Crystal record: AlInGa4Te3S3 (Cm)

This crystal was modelled from In2Ga4Te3S3 (Cm; itself made from GaTe by substitution) by replacing 50% of the In by Al in an ordered pattern.

Method
Structure relaxed by HSE06+D3 in the program VASP. Relaxed separately: r2SCAN+D3(BJ) (VASP) and the machine-learned potential PET-OMat-S+D3(BJ).

Computing times, on virtual CPUs of a shared Intel Xeon server
Method | k-points | One run
HSE06+D3 (VASP) | 4×4×2 | not given
r2SCAN+D3(BJ) (VASP) | 7×7×3 | not given
rSCAN (GPAW) | 7×7×3 | 21 min on 6 CPUs
SCAN+rVV10 (VASP) | 7×7×3 | not given
HSE12s (VASP) | 4×4×2 | not given
PET-OMat-S+D3(BJ) | n/a | under 1 s on 1 CPU
One run is the wall time to compute the 12-atom cell from scratch, at fixed geometry with those k-points, plus any analysis of its bands, orbitals and charges, which differs between methods. Semilocal runs correct the energies, forces and stresses of HSE06+D3 (VASP) for a coarse k-mesh, and a single run's time leaves them out.

Spin-orbit coupling is left out of the properties listed below, though the crystal holds Te. The formation energy's elemental references include the S8 molecule. HSE06+D3 (VASP): In tests on layered crystals, this functional mostly had a layer's own lattice within 1%, but put the layers 2 to 3% too far apart. The HSE06+D3 k-mesh is coarse, which can put its gap about 0.05 eV off.

Structure
The crystal is monoclinic (Cm). Its primitive cell in extended XYZ format, in Å:
12
Lattice="-3.8764 0 0 1.9382 -2.2576 8.1658 0 10.2083 -0.2792" pbc="T T T"
S -1.938 7.887 5.105
S 0 5.947 2.537
S -1.938 3.285 0.953
Ga 0 1.894 3.931
Ga -1.938 5.867 3.947
Ga -1.938 0.928 0.742
Ga 0 7.634 6.513
Al 0 3.693 2.227
In -1.938 4.158 5.896
Te 0 -0.143 2.19
Te -1.938 1.387 5.655
Te 0 5.167 7.624

Properties
Property | Method and value
Band gap (eV) | HSE06+D3 gives 1.98, r2SCAN+D3(BJ) gives 1.52
Formation energy (eV/atom) | r2SCAN+D3(BJ) gives −0.606, PET-OMat-S+D3(BJ) gives −0.502
Volume per atom (Å³) | HSE06+D3 gives 26.72, r2SCAN+D3(BJ) gives 26.06, PET-OMat-S+D3(BJ) gives 25.59
Bulk modulus (GPa) | PET-OMat-S+D3(BJ) gives 27

In HSE06+D3 the gap is indirect; the valence edge is mainly Te p.

Stability
At 0 K, PET-OMat-S+D3(BJ) finds no imaginary vibration in a supercell of 24 atoms. Its HSE06+D3 energy of mixing from In2Ga4Te3S3 and Al2Ga4Te3S3 in the Cm structure is −13 meV/atom.